Nd2ZnTiO6 (P4/mmm)

The starting structure is that of NdAlO3 (Pm-3m), with Al replaced by equal parts of Zn and Ti in one ordered arrangement.

How was it computed?
Structure relaxed by PBEsol in the program VASP. Also run on that structure: revTPSS (VASP). Relaxed separately: the machine-learned potential MACE-MPA-0.

Computing times, on virtual CPUs of a shared Intel Xeon server
Method | k-points | One run
PBEsol (VASP) | 9×9×5 | 3.7 min on 8 CPUs
revTPSS (VASP) | 9×9×5 | 71 min on 2 CPUs
MACE-MPA-0 | n/a | under 1 s on 1 CPU
One run is the wall time to compute the 10-atom cell from scratch, at fixed geometry with those k-points, plus any analysis of its bands, orbitals and charges, which differs between methods.

A machine-learned potential finds that this structure, once disturbed, distorts and gains at least 167 meV per atom. PBEsol often misses the gap of magnetic compounds like this one. PBEsol: Without U the 4f levels lie too near the Fermi level. revTPSS: Without U the 4f levels lie too near the Fermi level. The density of states is a broadened average over interpolated bands, and can be 20% or more from the value at the Fermi level itself. The spins were started parallel, and another order may lie lower.

Where are the atoms?
data_Nd2ZnTiO6
_symmetry_space_group_name_H-M 'P4/mmm'
_symmetry_Int_Tables_number 123
_cell_length_a 3.844
_cell_length_b 3.844
_cell_length_c 7.878
_cell_angle_alpha 90
_cell_angle_beta 90
_cell_angle_gamma 90
loop_
_atom_site_label
_atom_site_fract_x
_atom_site_fract_y
_atom_site_fract_z
O1 0 0 0.259
O2 0 0.5 0
O3 0 0.5 0.5
Ti1 0 0 0.5
Zn1 0 0 0
Nd1 0.5 0.5 0.2282

What does the calculation predict?
Formation energy (eV/atom): PBEsol gives −2.827, MACE-MPA-0 gives −2.881
Spin moment per atom (μB): PBEsol gives 0.63, revTPSS gives 0.62
Volume per atom (Å³): PBEsol gives 11.64, MACE-MPA-0 gives 12.22
Density of states at E_F (states/eV per atom): PBEsol gives 1.58, revTPSS gives 0.47

It has no band gap in PBEsol, and the states at the Fermi level are mainly Nd f.

What is known of its stability?
At 0 K, MACE-MPA-0 finds it unstable, with imaginary vibration at the zone centre (down to 153i cm⁻¹).